Relaxed structures: Hf3ZrSe8

In Hf3ZrSe8, one Hf atom in 6 (site 2 of 2) was replaced by V or Bi. All runs used one cell of 24 atoms, in which the atoms and the lattice relaxed.

V substituting for Hf (site 2 of 2) in Hf3ZrSe8 (P2/m), 1 in 6, spin-polarized, relaxed in PBE+D3(BJ) (GPAW):
{"group": "C2/m", "cell": {"a": 12.056, "b": 14.688, "c": 8.772, "beta": 133.41}, "sites": [["Hf", "2c", 0, 0, 0.5], ["Hf", "8j", 0.2484, 0.3761, 0.994], ["Se", "4i", 0.2001, 0.5, 0.1653], ["Se", "4i", 0.2101, 0, 0.1813], ["Se", "8j", 0.0491, 0.1248, 0.3319], ["Se", "8j", 0.0497, 0.3812, 0.3396], ["Se", "8j", 0.1987, 0.2511, 0.1644], ["V", "2d", 0, 0.5, 0.5], ["Zr", "4h", 0, 0.2524, 0.5]]}

Bi substituting for Hf (site 2 of 2) in Hf3ZrSe8 (P2/m), 1 in 6, relaxed in PBE+D3(BJ) (GPAW):
{"group": "C2/m", "cell": {"a": 12.026, "b": 15.079, "c": 8.879, "beta": 132.58}, "sites": [["Bi", "2d", 0, 0.5, 0.5], ["Hf", "2c", 0, 0, 0.5], ["Hf", "8j", 0.2477, 0.1252, 0.9974], ["Se", "4i", 0.0338, 0, 0.8311], ["Se", "4i", 0.0483, 0.5, 0.8643], ["Se", "8j", 0.0351, 0.2531, 0.8325], ["Se", "8j", 0.2121, 0.1235, 0.6624], ["Se", "8j", 0.229, 0.3645, 0.6862], ["Zr", "4h", 0, 0.2487, 0.5]]}
